Orthorhombic BaDyFe2O5 from first principles

The starting structure is Materials Project mp-24971.

VASP relaxed the atoms and the lattice in PBE+U, with PBE PAW potentials (O, Fe_pv, Ba_sv_GW, Dy_3), a 520 eV cutoff, Gaussian smearing of 0.05 eV, U = 5.3 eV on Fe d and 3×6×3 k-points along the computed cell's own vectors. r2SCAN was run once at that geometry, with no U, from the same starting spins. The spins are collinear and spin–orbit coupling is left out, so no moment has an orbital part. An atom's moment is the part within a sphere round it, so the atoms' moments needn't add up to the cell's. In a test, such moments on V to Ni lay typically 0.2 to 0.4 μB from measured ordered moments. In a test, a search of spin orders like the one below ended with antiparallel spins for three in four known antiferromagnets, and with parallel ones for seven in eight ferromagnets.

Computing times, on virtual CPUs of a shared Intel Xeon server
Method | k-points | Work | Runs | Total CPU time
PBE+U (VASP) | 3×6×3 | 1 cell of 18 atoms, relaxed | 12 | 2.9 h
r2SCAN (VASP) | 3×6×3 | 1 cell of 18 atoms, fixed geometry | 1 | 39 min
A total includes any relaxation, mostly from another method's geometry, and further runs for band edges, spin states, other properties or references, whose cells and meshes can differ.

The 4f electrons of Dy are frozen in the core, as in Dy³⁺, so no computed moment includes theirs. By Hund's rules the free ion has 10 μB, from spin and orbit together, and a crystal's field can lower that. The PBE+U formation energy is against the pure elements, each relaxed by the same method but with no U on Fe. It includes the fitted corrections of Wang et al. (2021) that the Materials Project uses: −0.687 eV for each O and −2.256 eV for each Fe. In a test on known compounds, such values lay typically 0.05 eV per atom from measured enthalpies, and over 0.18 in one case of ten. It doesn't show whether the crystal is stable against other compounds.

The crystal is orthorhombic (Pmma). Its 18-atom cell in POSCAR format:
BaDyFe2O5
1.0
7.8913 0 0
0 3.9646 0
0 0 7.7368
O Fe Ba Dy
10 4 2 2
Direct
0.4944 0.5 0.6819
0.5056 0.5 0.3181
0.0056 0.5 0.6819
0.9944 0.5 0.3181
0.75 0 0.6826
0.25 0 0.3174
0.25 0 0.6836
0.75 0 0.3164
0.25 0.5 0.9853
0.75 0.5 0.0147
0.25 0.5 0.738
0.75 0.5 0.262
0.75 0.5 0.7187
0.25 0.5 0.2813
0.5 0 0
0 0 0
0.5 0 0.5
0 0 0.5

Spin moments in μB, without the 4f electrons of Dy, in the same order of atoms:
PBE+U: 0.05 −0.05 0.05 −0.05 −0.08 0.08 0.16 −0.16 0.18 −0.18 4.17 −4.17 −3.76 3.76 0.00 0.00 0.00 0.00
r2SCAN: 0.02 −0.02 0.02 −0.02 −0.15 0.15 0.19 −0.19 0.22 −0.22 3.93 −3.93 −3.69 3.69 0.00 0.00 0.00 0.00

Property | Method and value
Net spin moment of the 18-atom cell, without the 4f electrons of Dy | PBE+U gives 0.00 μB, r2SCAN gives 0.00 μB
Formation energy | PBE+U gives −2.604 eV/atom
Volume | PBE+U gives 13.45 Å³ per atom

In PBE+U the state given has antiparallel spins that cancel, and a gap at the computed k-points. Its spins started with sizes of 5 μB on Fe. The crystal was first relaxed from a start with parallel spins, and two other patterns of signs were then tried at that geometry. The lower lay 64 meV per atom of Fe below the first state, so it was relaxed in its turn and is the one given. The first had parallel spins, with a net moment of 18.00 μB for this cell. An order that wasn't tried may lie lower. The relaxation kept the symmetry of the atoms and their starting spins. Any distortions of under 0.02 Å were then averaged out.

The measured lattice constant a is 8.0453 Å (Crystallography Open Database entry 1532999, 2004), while PBE+U gives 7.891 Å. The measured lattice constant b is 3.8513 Å (Crystallography Open Database entry 1532999, 2004), while PBE+U gives 3.965 Å. The measured lattice constant c is 7.5468 Å (Crystallography Open Database entry 1532999, 2004), while PBE+U gives 7.737 Å.